Relaxed structures: WMo3Pt2Ag2

The amount of Mg in WMo3Pt2Ag2 was varied, by putting it in place of one Ag atom (next to 2 Ag, 6 Mo and 4 Pt) in cells of 32 and 16 atoms. In each cell the atoms and the lattice relaxed.

Mg substituting for Ag (next to 2 Ag, 6 Mo and 4 Pt) in WMo3Pt2Ag2 (Pm), 12.5% Mg, relaxed in PBEsol (VASP):
32
Lattice="-2.8658 -4.5004 -4.9617 2.8658 -4.5004 4.9617 -8.2607 0 4.8317" pbc="T T T"
Mo -5.621 -4.501 -1.751
Mo -2.769 -4.522 -1.786
Ag -4.161 -6.751 -0.842
Ag -1.402 -6.751 -0.756
Ag -4.14 -2.25 -0.847
Mg -1.406 -2.25 -0.724
W -9.708 -4.511 0.72
Pt -6.901 -4.497 0.703
W -4.13 -4.497 0.83
Pt -1.353 -4.49 0.75
Pt -5.538 -2.25 1.548
Mo -8.359 -6.751 1.599
Pt -5.539 -6.751 1.561
Mo -8.365 -2.25 1.615
Pt 0.004 -2.25 1.608
Mo -2.785 -6.751 1.688
Pt 0.028 -6.751 1.668
Mo -2.805 -2.25 1.722
Mo -8.335 -4.518 3.117
Mo -5.492 -4.5 3.142
Mo -2.755 -4.5 3.211
Mo 0.097 -4.478 3.175
Ag -6.877 -6.751 4.046
Ag -6.884 -2.25 4.023
Ag -4.119 -6.751 4.121
Ag -4.125 -2.25 4.125
W -6.843 -4.49 5.682
Pt -4.035 -4.504 5.665
Pt 1.513 -4.51 5.712
W -1.264 -4.504 5.792
Mo -5.469 -4.482 8.079
Mo -2.626 -4.5 8.104

Mg substituting for Ag (next to 2 Ag, 6 Mo and 4 Pt) in WMo3Pt2Ag2 (Pm), 25% Mg, relaxed in PBEsol (VASP):
16
Lattice="-2.8739 0 -4.982 5.5547 4.5017 0.0791 5.5547 -4.5017 0.0791" pbc="T T T"
W -1.449 0.006 -4.122
Pt 1.331 -0.026 -4.146
Pt 6.886 0.026 -4.067
W 4.106 -0.006 -4.043
Pt 2.697 -2.251 -3.256
Pt 2.695 2.251 -3.287
Mo 5.414 -2.251 -3.131
Mo 5.422 2.251 -3.103
Mo -0.076 -0.021 -1.712
Mo 2.805 0.024 -1.728
Mo 5.479 0.021 -1.633
Mo 8.359 -0.024 -1.649
Ag 6.931 -2.251 -0.725
Ag 4.14 2.251 -0.658
Ag 6.991 2.251 -0.702
Mg 4.156 -2.251 -0.63
